Relaxed structures: SrPbSn2O6

A uniaxial stress strained SrPbSn2O6 along [0001]. Positive strain is tensile. The atoms and the rest of the lattice relaxed, so that the only stress is the imposed one.

SrPbSn2O6 (R3), relaxed in PBEsol (our DFT code):
{"group": "R3", "cell": {"a": 5.592, "c": 16.589}, "sites": [["O", "9b", 0.0131, 0.3979, 0.9277], ["O", "9b", 0.0558, 0.7105, 0.4023], ["Pb", "3a", 0, 0, 0.8725], ["Sn", "3a", 0, 0, 0.3414], ["Sn", "3a", 0, 0, 0.6605], ["Sr", "3a", 0, 0, 0.1358]]}

SrPbSn2O6 (R3), relaxed in PBEsol+D3(BJ) (VASP):
{"group": "R3", "cell": {"a": 5.584, "c": 16.245}, "sites": [["O", "9b", 0.0139, 0.6185, 0.9284], ["O", "9b", 0.0674, 0.3475, 0.4069], ["Pb", "3a", 0, 0, 0.1308], ["Sn", "3a", 0, 0, 0.3409], ["Sn", "3a", 0, 0, 0.6579], ["Sr", "3a", 0, 0, 0.8646]]}

SrPbSn2O6 (R3), -1.6% uniaxial strain along [0001], relaxed in r2SCAN (our DFT code):
{"group": "R3", "cell": {"a": 5.597, "c": 16.592}, "sites": [["O", "9b", 0.011, 0.6218, 0.932], ["O", "9b", 0.064, 0.3456, 0.405], ["Pb", "3a", 0, 0, 0.1265], ["Sn", "3a", 0, 0, 0.3393], ["Sn", "3a", 0, 0, 0.6589], ["Sr", "3a", 0, 0, 0.8643]]}

SrPbSn2O6 (R3), -1.6% uniaxial strain along [0001], relaxed in PBEsol (our DFT code):
{"group": "R3", "cell": {"a": 5.614, "c": 16.323}, "sites": [["O", "9b", 0.013, 0.6208, 0.9298], ["O", "9b", 0.067, 0.3471, 0.4064], ["Pb", "3a", 0, 0, 0.1285], ["Sn", "3a", 0, 0, 0.3405], ["Sn", "3a", 0, 0, 0.6579], ["Sr", "3a", 0, 0, 0.8647]]}

SrPbSn2O6 (R3), -1.6% uniaxial strain along [0001], relaxed in PBEsol+D3(BJ) (VASP):
{"group": "R3", "cell": {"a": 5.606, "c": 15.985}, "sites": [["O", "9b", 0.0148, 0.4035, 0.9257], ["O", "9b", 0.065, 0.7168, 0.4061], ["Pb", "3a", 0, 0, 0.8692], ["Sn", "3a", 0, 0, 0.3428], ["Sn", "3a", 0, 0, 0.6583], ["Sr", "3a", 0, 0, 0.1344]]}

SrPbSn2O6 (R3), -0.8% uniaxial strain along [0001], relaxed in r2SCAN (our DFT code):
{"group": "R3", "cell": {"a": 5.586, "c": 16.727}, "sites": [["O", "9b", 0.0119, 0.3961, 0.9287], ["O", "9b", 0.0542, 0.7104, 0.4007], ["Pb", "3a", 0, 0, 0.8741], ["Sn", "3a", 0, 0, 0.3408], ["Sn", "3a", 0, 0, 0.6611], ["Sr", "3a", 0, 0, 0.1359]]}

SrPbSn2O6 (R3), -0.8% uniaxial strain along [0001], relaxed in PBEsol (our DFT code):
{"group": "R3", "cell": {"a": 5.603, "c": 16.456}, "sites": [["O", "9b", 0.0125, 0.6218, 0.9304], ["O", "9b", 0.0657, 0.3468, 0.406], ["Pb", "3a", 0, 0, 0.1281], ["Sn", "3a", 0, 0, 0.34], ["Sn", "3a", 0, 0, 0.6583], ["Sr", "3a", 0, 0, 0.8644]]}

SrPbSn2O6 (R3), -0.8% uniaxial strain along [0001], relaxed in PBEsol+D3(BJ) (VASP):
{"group": "R3", "cell": {"a": 5.595, "c": 16.115}, "sites": [["O", "9b", 0.0144, 0.6175, 0.9278], ["O", "9b", 0.0688, 0.3478, 0.4073], ["Pb", "3a", 0, 0, 0.1308], ["Sn", "3a", 0, 0, 0.3413], ["Sn", "3a", 0, 0, 0.6576], ["Sr", "3a", 0, 0, 0.8651]]}

SrPbSn2O6 (R3), +0.8% uniaxial strain along [0001], relaxed in r2SCAN (our DFT code):
{"group": "R3", "cell": {"a": 5.567, "c": 16.997}, "sites": [["O", "9b", 0.0113, 0.3938, 0.9294], ["O", "9b", 0.051, 0.7082, 0.3994], ["Pb", "3a", 0, 0, 0.8755], ["Sn", "3a", 0, 0, 0.3402], ["Sn", "3a", 0, 0, 0.6619], ["Sr", "3a", 0, 0, 0.1361]]}

SrPbSn2O6 (R3), +0.8% uniaxial strain along [0001], relaxed in PBEsol (our DFT code):
{"group": "R3", "cell": {"a": 5.582, "c": 16.721}, "sites": [["O", "9b", 0.0127, 0.3967, 0.928], ["O", "9b", 0.0543, 0.7095, 0.4017], ["Pb", "3a", 0, 0, 0.873], ["Sn", "3a", 0, 0, 0.3411], ["Sn", "3a", 0, 0, 0.6609], ["Sr", "3a", 0, 0, 0.136]]}

SrPbSn2O6 (R3), +0.8% uniaxial strain along [0001], relaxed in PBEsol+D3(BJ) (VASP):
{"group": "R3", "cell": {"a": 5.573, "c": 16.375}, "sites": [["O", "9b", 0.0134, 0.6196, 0.929], ["O", "9b", 0.0662, 0.3471, 0.4065], ["Pb", "3a", 0, 0, 0.1306], ["Sn", "3a", 0, 0, 0.3404], ["Sn", "3a", 0, 0, 0.6582], ["Sr", "3a", 0, 0, 0.8642]]}

SrPbSn2O6 (R3), +1.6% uniaxial strain along [0001], relaxed in r2SCAN (our DFT code):
{"group": "R3", "cell": {"a": 5.557, "c": 17.132}, "sites": [["O", "9b", 0.0109, 0.3927, 0.9298], ["O", "9b", 0.0495, 0.7072, 0.3987], ["Pb", "3a", 0, 0, 0.8762], ["Sn", "3a", 0, 0, 0.3399], ["Sn", "3a", 0, 0, 0.6623], ["Sr", "3a", 0, 0, 0.136]]}

SrPbSn2O6 (R3), +1.6% uniaxial strain along [0001], relaxed in PBEsol (our DFT code):
{"group": "R3", "cell": {"a": 5.572, "c": 16.854}, "sites": [["O", "9b", 0.0124, 0.3956, 0.9284], ["O", "9b", 0.0528, 0.7085, 0.401], ["Pb", "3a", 0, 0, 0.8737], ["Sn", "3a", 0, 0, 0.3408], ["Sn", "3a", 0, 0, 0.6613], ["Sr", "3a", 0, 0, 0.136]]}

SrPbSn2O6 (R3), +1.6% uniaxial strain along [0001], relaxed in PBEsol+D3(BJ) (VASP):
{"group": "R3", "cell": {"a": 5.563, "c": 16.505}, "sites": [["O", "9b", 0.0129, 0.6207, 0.9296], ["O", "9b", 0.065, 0.3468, 0.4062], ["Pb", "3a", 0, 0, 0.1302], ["Sn", "3a", 0, 0, 0.34], ["Sn", "3a", 0, 0, 0.6585], ["Sr", "3a", 0, 0, 0.8638]]}

SrPbSn2O6 (R3), +1.6% uniaxial strain along [0001], other dimensions held, relaxed in r2SCAN (our DFT code):
{"group": "R3", "cell": {"a": 5.577, "c": 17.132}, "sites": [["O", "9b", 0.009, 0.6259, 0.9347], ["O", "9b", 0.0594, 0.3444, 0.4034], ["Pb", "3a", 0, 0, 0.1234], ["Sn", "3a", 0, 0, 0.3377], ["Sn", "3a", 0, 0, 0.6601], ["Sr", "3a", 0, 0, 0.8643]]}

SrPbSn2O6 (R3), +1.6% uniaxial strain along [0001], other dimensions held, relaxed in PBEsol (our DFT code):
{"group": "R3", "cell": {"a": 5.592, "c": 16.854}, "sites": [["O", "9b", 0.0109, 0.6246, 0.9324], ["O", "9b", 0.0621, 0.3458, 0.4049], ["Pb", "3a", 0, 0, 0.1259], ["Sn", "3a", 0, 0, 0.3387], ["Sn", "3a", 0, 0, 0.6592], ["Sr", "3a", 0, 0, 0.8643]]}

SrPbSn2O6 (R3), +1.6% uniaxial strain along [0001], other dimensions held, relaxed in PBEsol+D3(BJ) (VASP):
{"group": "R3", "cell": {"a": 5.584, "c": 16.505}, "sites": [["O", "9b", 0.0136, 0.3981, 0.9273], ["O", "9b", 0.0592, 0.7129, 0.4036], ["Pb", "3a", 0, 0, 0.87], ["Sn", "3a", 0, 0, 0.3415], ["Sn", "3a", 0, 0, 0.66], ["Sr", "3a", 0, 0, 0.1359]]}
